Relaxed structures: Al2AsSb

One point defect at a time was put into Al2AsSb: As vacancy (site 2 of 3); As vacancy (site 3 of 3); As interstitial. The perfect cell has 48 atoms. Its lattice was held, and the atoms relaxed.

Al2AsSb (P3m1), relaxed in PBEsol:
{"group": "P3m1", "cell": {"a": 4.171, "c": 20.638}, "sites": [["Al", "1a", 0, 0, 0.154], ["Al", "1a", 0, 0, 0.5084], ["Al", "1a", 0, 0, 0.8417], ["Al", "1c", "2/3", "1/3", 0.3311], ["Al", "1c", "2/3", "1/3", 0.6641], ["Al", "1c", "2/3", "1/3", 0.9978], ["As", "1a", 0, 0, 0.0342], ["As", "1c", "2/3", "1/3", 0.5444], ["As", "1c", "2/3", "1/3", 0.8779], ["Sb", "1a", 0, 0, 0.3792], ["Sb", "1a", 0, 0, 0.7127], ["Sb", "1c", "2/3", "1/3", 0.2024]]}

A neutral As vacancy (site 2 of 3) in Al2AsSb (P3m1), 48-atom cell, relaxed in PBEsol:
{"group": "P3m1", "cell": {"a": 8.341, "c": 20.638}, "sites": [["Al", "1a", 0, 0, 0.0022], ["Al", "1a", 0, 0, 0.39], ["Al", "1a", 0, 0, 0.6672], ["Al", "1c", "2/3", "1/3", 0.1587], ["Al", "1c", "2/3", "1/3", 0.4886], ["Al", "1c", "2/3", "1/3", 0.8448], ["Al", "3d", 0.0011, 0.5006, 0.0047], ["Al", "3d", 0.0031, 0.5015, 0.3348], ["Al", "3d", 0.0053, 0.5026, 0.663], ["Al", "3d", 0.1593, 0.3186, 0.4782], ["Al", "3d", 0.1636, 0.3271, 0.1644], ["Al", "3d", 0.1678, 0.3356, 0.8454], ["As", "1a", 0, 0, 0.1222], ["As", "1c", "2/3", "1/3", 0.9664], ["As", "3d", 0.0032, 0.5016, 0.1257], ["As", "3d", 0.1672, 0.3344, 0.9657], ["As", "3d", 0.5009, 0.0018, 0.4537], ["Sb", "1a", 0, 0, 0.7964], ["Sb", "1c", "2/3", "1/3", 0.2866], ["Sb", "1c", "2/3", "1/3", 0.6184], ["Sb", "3d", 0.0005, 0.5002, 0.7935], ["Sb", "3d", 0.1515, 0.3031, 0.2963], ["Sb", "3d", 0.1637, 0.3274, 0.6115]]}

A neutral As vacancy (site 3 of 3) in Al2AsSb (P3m1), 48-atom cell, relaxed in PBEsol:
{"group": "P3m1", "cell": {"a": 8.341, "c": 20.638}, "sites": [["Al", "1a", 0, 0, 0.1542], ["Al", "1a", 0, 0, 0.4907], ["Al", "1a", 0, 0, 0.9053], ["Al", "1b", "1/3", "2/3", 0.3348], ["Al", "1b", "1/3", "2/3", 0.6687], ["Al", "1b", "1/3", "2/3", 0.9987], ["Al", "3d", 0.3232, 0.1616, 0.9903], ["Al", "3d", 0.3249, 0.1624, 0.677], ["Al", "3d", 0.3353, 0.1676, 0.3347], ["Al", "3d", 0.5006, 0.0012, 0.4942], ["Al", "3d", 0.5012, 0.0023, 0.1509], ["Al", "3d", 0.5017, 0.0035, 0.8439], ["As", "1b", "1/3", "2/3", 0.1188], ["As", "1b", "1/3", "2/3", 0.4565], ["As", "3d", 0.0025, 0.5012, 0.9628], ["As", "3d", 0.3289, 0.1645, 0.1134], ["As", "3d", 0.3347, 0.1673, 0.4552], ["Sb", "1a", 0, 0, 0.2849], ["Sb", "1a", 0, 0, 0.6202], ["Sb", "1b", "1/3", "2/3", 0.7961], ["Sb", "3d", 0.2999, 0.15, 0.8077], ["Sb", "3d", 0.5, 0.0001, 0.2827], ["Sb", "3d", 0.5032, 0.0064, 0.625]]}

A neutral As interstitial in Al2AsSb (P3m1), 48-atom cell, spin-polarized, relaxed in PBEsol:
49
Lattice="8.341 0 0 -4.1705 7.2235 0 0 0 20.6382" pbc="T T T"
Al 4.192 2.428 0.028
Al -2.047 6.028 0.04
Al 0.033 2.425 0.059
Al 2.14 6.022 0.051
As 0.062 2.422 2.534
As 4.22 2.428 2.503
As -2.03 6.026 2.514
As 2.154 6.024 2.521
Al 2.153 1.211 3.27
Al 6.306 1.215 3.252
Al 0.061 4.835 3.271
Al 4.235 4.824 3.292
Sb 2.19 1.217 5.934
Sb 6.321 1.206 5.912
Sb 0.081 4.849 5.932
Sb 4.264 4.824 5.963
Al 0.077 2.419 6.862
Al 4.269 2.415 6.98
Al -1.995 6.044 6.973
Al 2.174 6.035 6.954
As 0.102 2.429 9.308
As 2.195 6.034 9.437
As 4.307 2.398 9.469
As -1.972 6.064 9.459
Al 0.106 4.794 10.142
Al 4.289 4.821 10.093
Al 6.443 1.213 10.226
Al 2.156 1.265 10.225
Sb 4.249 0.162 12.367
As 7.067 1.154 12.704
Sb 0.394 4.325 12.808
Sb 4.333 4.806 12.782
Sb 1.506 1.529 12.888
Al -1.904 6.114 13.752
Al 2.236 6.148 13.774
Al 4.021 2.407 13.885
Al -1.618 3.114 14.296
Sb 0.036 2.398 16.346
Sb -2.009 5.945 16.4
Sb 2.092 6.098 16.426
Sb 4.164 2.376 16.511
Al 2.064 1.132 17.442
Al 4.169 4.839 17.393
Al 6.336 1.262 17.515
Al 0.076 4.759 17.463
As 2.1 1.209 19.917
As 0.05 4.832 19.932
As 4.215 4.832 19.878
As 6.285 1.214 19.971
